Relaxed structures: SrMg4O5

Biaxial strain was applied to SrMg4O5 in the (001) plane. Positive strain is tensile. Indices refer to the conventional cell of the ordered crystal (C2/m). The atoms and the rest of the lattice relaxed, so that the only stress is the imposed one.

SrMg4O5 (C2/m), relaxed in r2SCAN (VASP):
{"group": "C2/m", "cell": {"a": 10.119, "b": 3.056, "c": 8.071, "beta": 115.68}, "sites": [["Mg", "4i", 0.1041, 0.5, 0.4072], ["Mg", "4i", 0.1722, 0, 0.7481], ["O", "2c", 0, 0, 0.5], ["O", "4i", 0.0923, 0.5, 0.842], ["O", "4i", 0.2127, 0, 0.325], ["Sr", "2a", 0, 0, 0]]}

SrMg4O5 (C2/m), +1.5% biaxial strain in the (001) plane, relaxed in r2SCAN (VASP):
{"group": "C2/m", "cell": {"a": 10.271, "b": 3.101, "c": 7.989, "beta": 116.84}, "sites": [["Mg", "4i", 0.1041, 0.5, 0.4084], ["Mg", "4i", 0.1742, 0, 0.7545], ["O", "2c", 0, 0, 0.5], ["O", "4i", 0.0948, 0.5, 0.8472], ["O", "4i", 0.213, 0, 0.3239], ["Sr", "2a", 0, 0, 0]]}

SrMg4O5 (C2/m), +1.5% biaxial strain in the (001) plane, relaxed in PBEsol (VASP):
{"group": "C2/m", "cell": {"a": 10.336, "b": 3.118, "c": 7.897, "beta": 117.91}, "sites": [["Mg", "4i", 0.1031, 0.5, 0.409], ["Mg", "4i", 0.1798, 0, 0.7649], ["O", "2c", 0, 0, 0.5], ["O", "4i", 0.0997, 0.5, 0.8571], ["O", "4i", 0.212, 0, 0.3218], ["Sr", "2a", 0, 0, 0]]}

SrMg4O5 (C2/m), +3% biaxial strain in the (001) plane, relaxed in r2SCAN (VASP):
{"group": "C2/m", "cell": {"a": 10.423, "b": 3.147, "c": 7.907, "beta": 118.18}, "sites": [["Mg", "4i", 0.1036, 0.5, 0.4098], ["Mg", "4i", 0.1777, 0, 0.7632], ["O", "2c", 0, 0, 0.5], ["O", "4i", 0.0985, 0.5, 0.8545], ["O", "4i", 0.2132, 0, 0.3227], ["Sr", "2a", 0, 0, 0]]}

SrMg4O5 (C2/m), +3% biaxial strain in the (001) plane, relaxed in PBEsol (VASP):
{"group": "C2/m", "cell": {"a": 10.489, "b": 3.164, "c": 7.82, "beta": 119.2}, "sites": [["Mg", "4i", 0.1023, 0.5, 0.4104], ["Mg", "4i", 0.1843, 0, 0.7747], ["O", "2c", 0, 0, 0.5], ["O", "4i", 0.1041, 0.5, 0.8658], ["O", "4i", 0.2124, 0, 0.3209], ["Sr", "2a", 0, 0, 0]]}

SrMg4O5 (C2/m), +4.5% biaxial strain in the (001) plane, relaxed in r2SCAN (VASP):
{"group": "C2/m", "cell": {"a": 10.575, "b": 3.193, "c": 7.827, "beta": 119.6}, "sites": [["Mg", "4i", 0.1024, 0.5, 0.4113], ["Mg", "4i", 0.1827, 0, 0.7738], ["O", "2c", 0, 0, 0.5], ["O", "4i", 0.1034, 0.5, 0.864], ["O", "4i", 0.2137, 0, 0.3216], ["Sr", "2a", 0, 0, 0]]}

SrMg4O5 (C2/m), +4.5% biaxial strain in the (001) plane, relaxed in PBEsol (VASP):
{"group": "C2/m", "cell": {"a": 10.642, "b": 3.211, "c": 7.772, "beta": 120.26}, "sites": [["Mg", "4i", 0.1013, 0.5, 0.4115], ["Mg", "4i", 0.1877, 0, 0.7822], ["O", "2c", 0, 0, 0.5], ["O", "4i", 0.1069, 0.5, 0.8724], ["O", "4i", 0.2133, 0, 0.3202], ["Sr", "2a", 0, 0, 0]]}

SrMg4O5 (C2/m), +4.5% biaxial strain in the (001) plane, other dimensions held, relaxed in r2SCAN (VASP):
{"group": "C2/m", "cell": {"a": 10.575, "b": 3.193, "c": 8.142, "beta": 116.7}, "sites": [["Mg", "4i", 0.1068, 0.5, 0.409], ["Mg", "4i", 0.1665, 0, 0.7482], ["O", "2c", 0, 0, 0.5], ["O", "4i", 0.0874, 0.5, 0.8403], ["O", "4i", 0.2164, 0, 0.325], ["Sr", "2a", 0, 0, 0]]}

SrMg4O5 (C2/m), +4.5% biaxial strain in the (001) plane, other dimensions held, relaxed in PBEsol (VASP):
{"group": "C2/m", "cell": {"a": 10.641, "b": 3.211, "c": 8.059, "beta": 117.66}, "sites": [["Mg", "4i", 0.1057, 0.5, 0.4096], ["Mg", "4i", 0.1711, 0, 0.7568], ["O", "2c", 0, 0, 0.5], ["O", "4i", 0.0914, 0.5, 0.8484], ["O", "4i", 0.2152, 0, 0.3224], ["Sr", "2a", 0, 0, 0]]}
